Crystal record: Ti4BCGe2 (P-3m1)

This crystal was modelled from Ti2CGe (P63/mmc) by making a 1 + 1 superlattice of C and B (0001) planes.

Structure relaxed by PBEsol in the program VASP. Relaxed separately: the machine-learned potential MACE-MPA-0.

Computing times, on virtual CPUs of a shared server
Method | k-points | One run
PBEsol (VASP) | 14×14×3 | 2.7 min on 2 CPUs
LAK (VASP) | 14×14×3 | 7.2 min on 2 CPUs
MACE-MPA-0 | n/a | under 1 s on 1 CPU
One run is the wall time to compute the 8-atom cell from scratch, at fixed geometry with those k-points, plus any analysis of its bands, orbitals and charges, which differs between methods.

The density of states is a broadened average over interpolated bands, and can be 20% or more from the value at the Fermi level itself. The formation energy's elemental references include diamond-cubic C.

{"space_group": "P-3m1 (No. 164)", "abc_angstrom": [3.103, 3.103, 12.935], "angles": [90, 90, 120], "sites": [["B", "1b", 0, 0, 0.5], ["C", "1a", 0, 0, 0], ["Ti", "2d", 0.6667, 0.3333, 0.4062], ["Ti", "2d", 0.6667, 0.3333, 0.0879], ["Ge", "2d", 0.3333, 0.6667, 0.2471]]}

Property | PBEsol | MACE-MPA-0
Formation energy (eV/atom) | −0.745 | −0.707
Volume per atom (Å³) | 13.48 | 13.71
Bulk modulus (GPa) | n/a | 141
Density of states within 0.4 eV of E_F (states/eV per atom) | 0.41 | n/a

It has no band gap in PBEsol, and the states at the Fermi level are mainly Ti d.

At 0 K, MACE-MPA-0 finds no imaginary vibration in a supercell of 32 atoms.